Tetragonal HfTi2InB from first principles

The starting structure is a calculated one from the Alexandria database (agm001635854).

How was it computed?
Our DFT code relaxed the cell in r2SCAN, with our DFT code's soft PAW datasets, plane waves to 500 eV, Gaussian smearing of 0.1 eV. A copy was also relaxed with the hybrid HSE06 (our DFT code).

Computing times, on virtual CPUs of a shared AMD EPYC server
Method | k-points | One run
r2SCAN (our DFT code) | 9×9×9 | 37 s on 1 CPU
r2SCAN+SOC (our DFT code) | 9×9×9 | 61 s on 1 CPU
TM (VASP) | 9×9×9 | not given
HSE06 (our DFT code) | 7×7×7 | 22 s on 4 CPUs
HISS (our DFT code) | 7×7×7 | 24 s on 4 CPUs
PBEsol+DMFT (w2dynamics) | 12×12×10 | not given
One run is the wall time to compute the 5-atom cell from scratch, at fixed geometry with those k-points, plus any analysis of its bands, orbitals and charges, which differs between methods. DMFT's k-points and times are for primitive cells, which can have fewer atoms, and one run covers its bands and all the iterations of its loop.

The plasma energy is the unscreened one, from the bands' slopes on the Fermi surface, which was sampled on a fine grid of its own, and not on the k-mesh. It is not the plasmon's energy, which is shifted by transitions between bands. Among metals that have been measured, Drude fits to optical data mostly come within 10% of such values for simple and noble metals. They are up to about 40% lower for transition metals and their compounds, and lower still for strongly correlated ones. The mean over directions is a root mean square. Spin-orbit coupling can matter with Hf: in tests on metals with 5d elements, it lowered the plasma energy by 5% typically and 17% at most. The product ρλ of resistivity and mean free path follows from the Fermi surface alone, which was sampled on a fine grid of its own, and not on the k-mesh. It assumes one mean free path λ for all electrons, and gives neither ρ nor λ by itself. The smaller it is, the less resistivity a thin film's or wire's surfaces add. As a guide to real films it is rough: among metals that have been measured, fits to resistivity against thickness match it for some, and are larger for most, at times tenfold. The mean over directions is a harmonic one. Spin-orbit coupling can matter with Hf: in tests on W and Pt, it raised ρλ by 10 to 25%. HSE06 tends to make a metal's bands too wide and its moments too large, so a GGA is often nearer to measurement.

Where are the atoms?
The crystal is tetragonal (P4/mmm). Its primitive cell in POSCAR format:
HfTi2InB
1.0
4.3533 0 0
0 4.3533 0
0 0 4.5352
B Ti In Hf
1 2 1 1
Direct
0 0 0.5
0 0.5 0.5
0.5 0 0.5
0.5 0.5 0
0 0 0

What does the calculation predict?
Formation energy (eV/atom): r2SCAN gives −0.457, HSE06 gives −0.456
Volume per atom (Å³): r2SCAN gives 17.19, HSE06 gives 17.08
Drude plasma energy (mean over directions), in eV: r2SCAN gives 3.23
Resistivity times mean free path, ρλ (mean over directions), in 10⁻¹⁶ Ω m²: r2SCAN gives 15.7

It has no band gap in r2SCAN, and the states at the Fermi level are mainly Ti d. It has none in HSE06 or HISS either. Dynamical mean-field theory (PBEsol+DMFT in w2dynamics; U = 3.7 eV and J = 0.57 eV on Ti d) describes the paramagnet at 600 K. Such results depend on U and J. The paramagnet is a Fermi liquid. It has a mass enhancement of 1.2 and no large unscreened d moment.

What is known of its stability?
At 0 K, PBEsol in the program VASP finds no imaginary vibration at the zone centre.